Crystal record: SrMgCu2 (R-3m)

The starting structure is a calculated one from the Alexandria database (agm002343711).

The geometry is from r2SCAN (our DFT code, 500 eV cutoff) under symmetry constraints. Values from the hybrid HSE06 (our DFT code) follow a separate relaxation.

Computing times, on virtual CPUs of a shared AMD EPYC server
Method | k-points | One run
r2SCAN (our DFT code) | 9×9×9 | 32 s on 1 CPU
r2SCAN+SOC (our DFT code) | 9×9×9 | 78 s on 1 CPU
HSE06 (our DFT code) | 7×7×7 | 50 s on 4 CPUs
HISS (our DFT code) | 7×7×7 | 60 s on 4 CPUs
One run is the wall time to compute the 4-atom cell from scratch, at fixed geometry with those k-points, plus any analysis of its bands, orbitals and charges, which differs between methods.

The plasma energy is the unscreened one, from the bands' slopes on the Fermi surface, which was sampled on a fine grid of its own, and not on the k-mesh. It is not the plasmon's energy, which is shifted by transitions between bands. Among metals that have been measured, Drude fits to optical data mostly come within 10% of such values for simple and noble metals. They are up to about 40% lower for transition metals and their compounds, and lower still for strongly correlated ones. The mean over directions is a root mean square, and can be far from the value in any one direction: here the values in the basal plane and along c differ by a factor of up to 1.6. The resistivity is only the part that phonons cause in a perfect, ordered crystal, by the Boltzmann equation with harmonic phonons and no thermal expansion. In tests, half of 74 compounds measured 1.1 to 2 times r2SCAN's value, or 1.2 to 2.1 times PBEsol's, in part from their defects. A quarter measured more, carbides often several times as much, and a few about a third less than was computed. The mean over directions is the inverse of the mean conductivity, and is near a polycrystal's value. HSE06 tends to make a metal's bands too wide and its moments too large, so a GGA is often nearer to measurement.

data_SrMgCu2
_symmetry_space_group_name_H-M 'R-3m'
_symmetry_Int_Tables_number 166
_cell_length_a 4.462
_cell_length_b 4.462
_cell_length_c 15.964
_cell_angle_alpha 90
_cell_angle_beta 90
_cell_angle_gamma 120
loop_
_atom_site_label
_atom_site_fract_x
_atom_site_fract_y
_atom_site_fract_z
Mg1 0 0 0.5
Cu1 0 0 0.19
Sr1 0 0 0

Method | Formation energy (eV/atom) | Volume per atom (Å³) | Resistivity from phonons at 300 K (mean over directions), in μΩ cm | Drude plasma energy (mean over directions), in eV
r2SCAN | −0.051 | 22.94 | 11.5 | 5.76
HSE06 | −0.081 | 23.80 | n/a | n/a

It has no band gap in r2SCAN. It has none in HSE06 or HISS either. BLYP in the program VASP disagrees on the formation energy, giving −0.256 eV/atom.

At 0 K, r2SCAN finds no imaginary vibration in a supercell of 256 atoms.